Crystal record: HgTeSe2 (C2/m)

The starting structure is a calculated one from the Alexandria database (agm003192331).

Structure relaxed by HSE06+D3 in the program VASP. Also run on that structure: TPSS (VASP) and MVS (VASP). Relaxed separately: r2SCAN+D3(BJ) (our DFT code).

Computing times, on virtual CPUs of a shared AMD EPYC server
Method | k-points | One run
HSE06+D3 (VASP) | 4×4×2 | not given
r2SCAN+D3(BJ) (our DFT code) | 8×8×4 | 43 s on 1 CPU
TPSS (VASP) | 8×8×4 | not given
MVS (VASP) | 8×8×4 | not given
HSEsol (our DFT code) | 4×4×2 | 36 s on 1 CPU
G0W0@r2SCAN (VASP) | 5×5×3 | not given
evGW0@r2SCAN (VASP) | 5×5×3 | not given
One run is the wall time to compute the 4-atom cell from scratch, at fixed geometry with those k-points, plus any analysis of its bands, orbitals and charges, which differs between methods. Semilocal runs correct the energies, forces and stresses of HSE06+D3 (VASP) and HSEsol (our DFT code) for a coarse k-mesh, and a single run's time leaves them out.

Spin-orbit coupling is left out of the properties listed below, though the crystal holds Hg and Te. HSE06+D3 (VASP): In tests on layered crystals, this functional mostly had a layer's own lattice within 1%, but put the layers 2 to 3% too far apart. MVS is the meta-GGA “made very simple”, a forerunner of SCAN. The HSE06+D3 k-mesh is coarse, which can put its gap about 0.05 eV off.

Method | Band gap (eV) | Formation energy (eV/atom) | Volume per atom (Å³) | Harmonic-mean hole mass (m_e)
HSE06+D3 | 1.02 | n/a | 27.91 | n/a
r2SCAN+D3(BJ) | 0.59 | −0.125 | 27.49 | 0.54
TPSS | 0.46 | n/a | n/a | 0.46
MVS | 0.98 | n/a | n/a | 0.59

In HSE06+D3 the gap is indirect. The self-consistent evGW0@r2SCAN in the program VASP gives a band gap of 1.07 eV. rVV10 in our DFT code disagrees on the band gap, giving 0.19 eV.

At 0 K, rVV10 in our DFT code finds no imaginary vibration at the zone centre.

The crystal is monoclinic (C2/m). Its primitive cell in POSCAR format:
HgTeSe2
1.0
4.0009 -1.9811 -0.0463
4.0009 1.9811 -0.0463
-2.2496 0 7.0675
Se Te Hg
2 1 1
Direct
0.1642 0.1642 0.7615
0.8358 0.8358 0.2385
0.5 0.5 0.5
0 0 0

Te has 4 Se at 2.80 Å.